Relaxed structures: ScIn2GaN4

One point defect at a time was put into ScIn2GaN4: Sc vacancy; Ga-on-Sc antisite; In-on-Ga antisite. The perfect cell has 32 atoms. Its lattice was held, and the atoms relaxed.

A neutral Sc vacancy in ScIn2GaN4 (P3m1), 32-atom cell, spin-polarized, relaxed in PBEsol (VASP):
{"group": "P3m1", "cell": {"a": 6.889, "c": 11.01}, "sites": [["Ga", "1b", "1/3", "2/3", 0.7493], ["Ga", "3d", 0.332, 0.166, 0.7459], ["In", "1a", 0, 0, 0.9893], ["In", "1b", "1/3", "2/3", 0.253], ["In", "3d", 0.332, 0.166, 0.2553], ["In", "3d", 0.5001, 0.0002, 0.989], ["N", "1a", 0, 0, 0.1849], ["N", "1a", 0, 0, 0.714], ["N", "1b", "1/3", "2/3", 0.4478], ["N", "1b", "1/3", "2/3", 0.9247], ["N", "3d", 0.0006, 0.5003, 0.7023], ["N", "3d", 0.3335, 0.1667, 0.9235], ["N", "3d", 0.3685, 0.1842, 0.4456], ["N", "3d", 0.5001, 0.0003, 0.1835], ["Sc", "3d", 0.0057, 0.5029, 0.5105]]}

A neutral Ga-on-Sc antisite in ScIn2GaN4 (P3m1), 32-atom cell, relaxed in PBEsol (VASP):
{"group": "P3m1", "cell": {"a": 6.889, "c": 11.01}, "sites": [["Ga", "1a", 0, 0, 0.5096], ["Ga", "1b", "1/3", "2/3", 0.7485], ["Ga", "3d", 0.3322, 0.1661, 0.7454], ["In", "1a", 0, 0, 0.9901], ["In", "1b", "1/3", "2/3", 0.2529], ["In", "3d", 0.3302, 0.1651, 0.2575], ["In", "3d", 0.5007, 0.0014, 0.9898], ["N", "1a", 0, 0, 0.1854], ["N", "1a", 0, 0, 0.6903], ["N", "1b", "1/3", "2/3", 0.4505], ["N", "1b", "1/3", "2/3", 0.9245], ["N", "3d", 0.001, 0.5005, 0.6974], ["N", "3d", 0.3194, 0.1597, 0.4555], ["N", "3d", 0.3324, 0.1662, 0.9216], ["N", "3d", 0.5011, 0.0022, 0.1872], ["Sc", "3d", 0.0025, 0.5013, 0.5074]]}

A neutral In-on-Ga antisite in ScIn2GaN4 (P3m1), 32-atom cell, relaxed in PBEsol (VASP):
{"group": "P3m1", "cell": {"a": 6.889, "c": 11.01}, "sites": [["Ga", "3d", 0.3376, 0.1688, 0.7476], ["In", "1a", 0, 0, 0.9874], ["In", "1b", "1/3", "2/3", 0.2554], ["In", "1b", "1/3", "2/3", 0.7428], ["In", "3d", 0.331, 0.1655, 0.2547], ["In", "3d", 0.5014, 0.0028, 0.9936], ["N", "1a", 0, 0, 0.1839], ["N", "1a", 0, 0, 0.6994], ["N", "1b", "1/3", "2/3", 0.4535], ["N", "1b", "1/3", "2/3", 0.9361], ["N", "3d", 0.331, 0.1655, 0.4504], ["N", "3d", 0.3346, 0.1673, 0.9238], ["N", "3d", 0.5004, 0.0008, 0.1893], ["N", "3d", 0.5107, 0.0213, 0.6933], ["Sc", "1a", 0, 0, 0.5082], ["Sc", "3d", 0.5016, 0.0032, 0.504]]}
